Relaxed structures: InPb4Te5

A uniaxial stress strained InPb4Te5 along [100]. Positive strain is tensile. Indices refer to the conventional cell of the ordered crystal (I4/mmm). On the cubic axes of the simpler crystal in which In and Pb aren't told apart, [100] is of the type <110>. The atoms and the rest of the lattice relaxed, so that the only stress is the imposed one.

InPb4Te5 (I4/mmm), relaxed in r2SCAN:
{"group": "I4/mmm", "cell": {"a": 4.579, "c": 32.514}, "sites": [["In", "2a", 0, 0, 0], ["Pb", "4e", 0, 0, 0.1989], ["Pb", "4e", 0, 0, 0.3998], ["Te", "2b", 0, 0, 0.5], ["Te", "4e", 0, 0, 0.0981], ["Te", "4e", 0, 0, 0.2997]]}

InPb4Te5 (I4/mmm), -1% uniaxial strain along [100], relaxed in r2SCAN:
{"group": "Immm", "cell": {"a": 4.533, "b": 4.606, "c": 32.524}, "sites": [["In", "2a", 0, 0, 0], ["Pb", "4i", 0, 0, 0.1988], ["Pb", "4i", 0, 0, 0.3997], ["Te", "2c", 0, 0, 0.5], ["Te", "4i", 0, 0, 0.0981], ["Te", "4i", 0, 0, 0.2997]]}

InPb4Te5 (I4/mmm), -1% uniaxial strain along [100], relaxed in PBEsol:
{"group": "Immm", "cell": {"a": 4.472, "b": 4.546, "c": 32.06}, "sites": [["In", "2a", 0, 0, 0], ["Pb", "4i", 0, 0, 0.1986], ["Pb", "4i", 0, 0, 0.3996], ["Te", "2c", 0, 0, 0.5], ["Te", "4i", 0, 0, 0.098], ["Te", "4i", 0, 0, 0.2996]]}

InPb4Te5 (I4/mmm), -2% uniaxial strain along [100], relaxed in r2SCAN:
{"group": "Immm", "cell": {"a": 4.487, "b": 4.634, "c": 32.532}, "sites": [["In", "2a", 0, 0, 0], ["Pb", "4i", 0, 0, 0.1988], ["Pb", "4i", 0, 0, 0.3997], ["Te", "2c", 0, 0, 0.5], ["Te", "4i", 0, 0, 0.0981], ["Te", "4i", 0, 0, 0.2997]]}

InPb4Te5 (I4/mmm), -2% uniaxial strain along [100], relaxed in PBEsol:
{"group": "Immm", "cell": {"a": 4.426, "b": 4.576, "c": 32.063}, "sites": [["In", "2a", 0, 0, 0], ["Pb", "4i", 0, 0, 0.1986], ["Pb", "4i", 0, 0, 0.3996], ["Te", "2c", 0, 0, 0.5], ["Te", "4i", 0, 0, 0.098], ["Te", "4i", 0, 0, 0.2996]]}

InPb4Te5 (I4/mmm), -3% uniaxial strain along [100], relaxed in r2SCAN:
{"group": "Immm", "cell": {"a": 4.441, "b": 4.662, "c": 32.534}, "sites": [["In", "2a", 0, 0, 0], ["Pb", "4i", 0, 0, 0.1987], ["Pb", "4i", 0, 0, 0.3997], ["Te", "2c", 0, 0, 0.5], ["Te", "4i", 0, 0, 0.0981], ["Te", "4i", 0, 0, 0.2997]]}

InPb4Te5 (I4/mmm), -3% uniaxial strain along [100], relaxed in PBEsol:
{"group": "Immm", "cell": {"a": 4.381, "b": 4.605, "c": 32.065}, "sites": [["In", "2a", 0, 0, 0], ["Pb", "4i", 0, 0, 0.1986], ["Pb", "4i", 0, 0, 0.3996], ["Te", "2c", 0, 0, 0.5], ["Te", "4i", 0, 0, 0.098], ["Te", "4i", 0, 0, 0.2996]]}

InPb4Te5 (I4/mmm), -3% uniaxial strain along [100], other dimensions held, relaxed in r2SCAN:
{"group": "Immm", "cell": {"a": 4.441, "b": 4.579, "c": 32.513}, "sites": [["In", "2a", 0, 0, 0], ["Pb", "4i", 0, 0, 0.1986], ["Pb", "4i", 0, 0, 0.3995], ["Te", "2c", 0, 0, 0.5], ["Te", "4i", 0, 0, 0.0981], ["Te", "4i", 0, 0, 0.2996]]}

InPb4Te5 (I4/mmm), -3% uniaxial strain along [100], other dimensions held, relaxed in PBEsol:
{"group": "Immm", "cell": {"a": 4.381, "b": 4.517, "c": 32.053}, "sites": [["In", "2a", 0, 0, 0], ["Pb", "4i", 0, 0, 0.1984], ["Pb", "4i", 0, 0, 0.3994], ["Te", "2c", 0, 0, 0.5], ["Te", "4i", 0, 0, 0.098], ["Te", "4i", 0, 0, 0.2994]]}
